Relaxed structures: Zn

Films of Zn with (001) faces were cut to different thicknesses. Each has the bulk's composition, and bare surfaces. The in-plane lattice was held at the bulk's, and all atoms relaxed.

Zn (Fm-3m), relaxed in PBEsol (Quantum ESPRESSO):
{"group": "Fm-3m", "cell": {"a": 3.823}, "sites": [["Zn", "4a", 0, 0, 0]]}

The (001) surface of Zn (Fm-3m), 3.8 Å film, relaxed in PBEsol (Quantum ESPRESSO):
2
Lattice="2.7034 0 0 0 2.7034 0 0 0 14.9193" pbc="T T F"
Zn 1.352 1.352 6.484
Zn 0 0 8.435

The (001) surface of Zn (Fm-3m), 5.8 Å film, relaxed in PBEsol (Quantum ESPRESSO) (doubtful):
3
Lattice="2.7034 0 0 0 2.7034 0 0 0 16.8386" pbc="T T F"
Zn 1.352 1.352 6.487
Zn 0 0 8.419
Zn 1.352 1.352 10.352

The (001) surface of Zn (Fm-3m), 7.7 Å film, relaxed in PBEsol (Quantum ESPRESSO):
4
Lattice="2.7034 0 0 0 2.7034 0 0 0 18.758" pbc="T T F"
Zn 1.352 1.352 6.468
Zn 0 0 8.42
Zn 1.352 1.352 10.338
Zn 0 0 12.29

The (001) surface of Zn (Fm-3m), 9.6 Å film, relaxed in PBEsol (Quantum ESPRESSO) (doubtful):
5
Lattice="2.7034 0 0 0 2.7034 0 0 0 20.6773" pbc="T T F"
Zn 1.352 1.352 6.462
Zn 0 0 8.415
Zn 1.352 1.352 10.339
Zn 0 0 12.263
Zn 1.352 1.352 14.215
